Relaxed structures: TiNb2C

Films of TiNb2C with (10-10) faces were cut to different thicknesses. Each has the bulk's composition, and bare surfaces. Indices refer to the conventional cell of the ordered crystal (P63/mmc). The in-plane lattice was held at the bulk's, and all atoms relaxed.

TiNb2C (P63/mmc), relaxed in r2SCAN:
{"group": "P6_3/mmc", "cell": {"a": 3.087, "c": 14.656}, "sites": [["C", "2a", 0, 0, 0], ["Nb", "4f", "1/3", "2/3", 0.0871], ["Ti", "2d", "1/3", "2/3", 0.75]]}

The (10-10) surface of TiNb2C (P63/mmc), 5.3 Å film, relaxed in r2SCAN:
16
Lattice="3.0873 0 0 0 14.6556 0 0 0 17.4237" pbc="T T F"
Ti 0 10.992 5.967
Nb 0 1.991 7.295
Nb 0 5.336 7.295
C 1.544 0.529 7.353
C 1.544 6.799 7.353
Nb 0 8.265 7.78
Nb 0 13.718 7.78
Ti 1.544 10.992 7.998
Ti 0 3.664 9.426
Nb 1.544 0.937 9.644
Nb 1.544 6.39 9.644
C 0 7.857 10.071
Nb 1.544 9.319 10.129
Nb 1.544 12.664 10.129
C 0 14.127 10.071
Ti 1.544 3.664 11.457

The (10-10) surface of TiNb2C (P63/mmc), 5.3 Å film, relaxed in PBEsol:
16
Lattice="3.0644 0 0 0 14.5026 0 0 0 17.4237" pbc="T T F"
Ti 0 10.877 6.03
Nb 0 1.964 7.279
Nb 0 5.287 7.279
C 1.532 0.508 7.359
C 1.532 6.743 7.359
Nb 0 8.196 7.804
Nb 0 13.558 7.804
Ti 1.532 10.877 8.049
Ti 0 3.626 9.374
Nb 1.532 0.945 9.62
Nb 1.532 6.306 9.62
C 0 7.759 10.064
Nb 1.532 9.216 10.145
Nb 1.532 12.538 10.145
C 0 13.995 10.064
Ti 1.532 3.626 11.394

The (10-10) surface of TiNb2C (P63/mmc), 8.0 Å film, relaxed in r2SCAN:
24
Lattice="3.0873 0 0 0 14.6556 0 0 0 20.0779" pbc="T T F"
Nb 0 1.589 6.731
Nb 0 5.739 6.731
Ti 0 10.992 6.89
C 1.544 0.235 7.22
C 1.544 7.093 7.22
Nb 0 8.367 8.06
Nb 0 13.616 8.06
Ti 0 3.664 8.538
Ti 1.544 10.992 9.064
Nb 1.544 1.305 9.257
Nb 1.544 6.022 9.257
C 0 0 10.039
C 0 7.328 10.039
Nb 1.544 8.633 10.821
Nb 1.544 13.35 10.821
Ti 1.544 3.664 11.013
Ti 0 10.992 11.54
Nb 0 1.04 12.018
Nb 0 6.288 12.018
C 1.544 7.563 12.858
C 1.544 14.421 12.858
Ti 0 3.664 13.188
Nb 0 8.917 13.347
Nb 0 13.067 13.347

The (10-10) surface of TiNb2C (P63/mmc), 8.0 Å film, relaxed in PBEsol:
24
Lattice="3.0644 0 0 0 14.5026 0 0 0 20.0779" pbc="T T F"
Nb 0 1.595 6.755
Nb 0 5.656 6.755
Ti 0 10.877 6.921
C 1.532 0.239 7.24
C 1.532 7.012 7.24
Nb 0 8.279 8.083
Nb 0 13.475 8.083
Ti 0 3.626 8.562
Ti 1.532 10.877 9.065
Nb 1.532 1.294 9.257
Nb 1.532 5.957 9.257
C 0 0 10.039
C 0 7.251 10.039
Nb 1.532 8.545 10.821
Nb 1.532 13.209 10.821
Ti 1.532 3.626 11.013
Ti 0 10.877 11.516
Nb 0 1.027 11.994
Nb 0 6.224 11.994
C 1.532 7.49 12.838
C 1.532 14.263 12.838
Ti 0 3.626 13.157
Nb 0 8.846 13.323
Nb 0 12.908 13.323

The (10-10) surface of TiNb2C (P63/mmc), 10.6 Å film, relaxed in r2SCAN:
32
Lattice="3.0873 0 0 0 14.6556 0 0 0 22.7321" pbc="T T F"
Nb 0 1.54 6.712
Nb 0 5.788 6.712
Ti 0 10.992 6.953
C 1.544 0.177 7.178
C 1.544 7.15 7.178
Nb 0 8.407 8.066
Nb 0 13.576 8.066
Ti 0 3.664 8.582
Ti 1.544 10.992 9.143
Nb 1.544 1.285 9.191
Nb 1.544 6.043 9.191
C 0 7.344 10.01
C 0 14.639 10.01
Nb 1.544 8.59 10.886
Nb 1.544 13.393 10.886
Ti 1.544 3.664 11.005
Ti 0 10.992 11.727
Nb 0 1.262 11.846
Nb 0 6.066 11.846
C 1.544 0.017 12.722
C 1.544 7.311 12.722
Nb 0 8.613 13.541
Nb 0 13.37 13.541
Ti 0 3.664 13.589
Ti 1.544 10.992 14.15
Nb 1.544 1.079 14.666
Nb 1.544 6.248 14.666
C 0 7.505 15.555
C 0 14.478 15.555
Ti 1.544 3.664 15.779
Nb 1.544 8.868 16.02
Nb 1.544 13.115 16.02

The (10-10) surface of TiNb2C (P63/mmc), 10.6 Å film, relaxed in PBEsol:
32
Lattice="3.0644 0 0 0 14.5026 0 0 0 22.7321" pbc="T T F"
Nb 0 1.556 6.752
Nb 0 5.695 6.752
Ti 0 10.877 6.985
C 1.532 0.189 7.208
C 1.532 7.063 7.208
Nb 0 8.314 8.098
Nb 0 13.44 8.098
Ti 0 3.626 8.64
Ti 1.532 10.877 9.149
Nb 1.532 1.27 9.207
Nb 1.532 5.981 9.207
C 0 7.268 10.023
C 0 14.485 10.023
Nb 1.532 8.501 10.893
Nb 1.532 13.253 10.893
Ti 1.532 3.626 11.031
Ti 0 10.877 11.701
Nb 0 1.25 11.84
Nb 0 6.002 11.84
C 1.532 0.017 12.709
C 1.532 7.234 12.709
Nb 0 8.522 13.525
Nb 0 13.232 13.525
Ti 0 3.626 13.583
Ti 1.532 10.877 14.092
Nb 1.532 1.063 14.634
Nb 1.532 6.188 14.634
C 0 7.44 15.524
C 0 14.314 15.524
Ti 1.532 3.626 15.747
Nb 1.532 8.807 15.981
Nb 1.532 12.946 15.981

The (10-10) surface of TiNb2C (P63/mmc), 13.3 Å film, relaxed in r2SCAN:
40
Lattice="3.0873 0 0 0 14.6556 0 0 0 25.3863" pbc="T T F"
Nb 0 1.639 6.752
Nb 0 5.689 6.752
Ti 0 10.992 6.932
C 1.544 0.251 7.175
C 1.544 7.076 7.175
Nb 0 8.366 8.034
Nb 0 13.617 8.034
Ti 0 3.664 8.73
Ti 1.544 10.992 9.105
Nb 1.544 1.283 9.216
Nb 1.544 6.045 9.216
C 0 7.378 9.986
C 0 14.606 9.986
Nb 1.544 8.622 10.885
Nb 1.544 13.362 10.885
Ti 1.544 3.664 11.214
Nb 0 1.247 11.806
Nb 0 6.081 11.806
Ti 0 10.992 11.755
C 1.544 0 12.693
C 1.544 7.328 12.693
Ti 0 3.664 13.631
Nb 0 8.575 13.58
Nb 0 13.409 13.58
Ti 1.544 10.992 14.173
Nb 1.544 1.294 14.501
Nb 1.544 6.034 14.501
C 0 0.05 15.4
C 0 7.278 15.4
Nb 1.544 8.611 16.17
Nb 1.544 13.372 16.17
Ti 1.544 3.664 16.281
Ti 0 10.992 16.657
Nb 0 1.039 17.352
Nb 0 6.289 17.352
C 1.544 7.579 18.212
C 1.544 14.404 18.212
Ti 0 3.664 18.455
Nb 0 8.966 18.634
Nb 0 13.017 18.634

The (10-10) surface of TiNb2C (P63/mmc), 13.3 Å film, relaxed in PBEsol:
40
Lattice="3.0644 0 0 0 14.5026 0 0 0 25.3863" pbc="T T F"
Nb 0 1.657 6.806
Nb 0 5.594 6.806
Ti 0 10.877 6.984
C 1.532 0.265 7.21
C 1.532 6.986 7.21
Nb 0 8.268 8.072
Nb 0 13.486 8.072
Ti 0 3.626 8.812
Ti 1.532 10.877 9.131
Nb 1.532 1.266 9.243
Nb 1.532 5.985 9.243
C 0 7.305 10.013
C 0 14.449 10.013
Nb 1.532 8.534 10.904
Nb 1.532 13.22 10.904
Ti 1.532 3.626 11.254
Ti 0 10.877 11.739
Nb 0 1.231 11.809
Nb 0 6.02 11.809
C 1.532 0 12.693
C 1.532 7.251 12.693
Ti 0 3.626 13.647
Nb 0 8.483 13.577
Nb 0 13.271 13.577
Ti 1.532 10.877 14.133
Nb 1.532 1.282 14.482
Nb 1.532 5.969 14.482
C 0 0.053 15.374
C 0 7.198 15.374
Nb 1.532 8.517 16.144
Nb 1.532 13.236 16.144
Ti 1.532 3.626 16.255
Ti 0 10.877 16.575
Nb 0 1.017 17.314
Nb 0 6.235 17.314
C 1.532 7.516 18.176
C 1.532 14.237 18.176
Ti 0 3.626 18.402
Nb 0 8.908 18.581
Nb 0 12.845 18.581
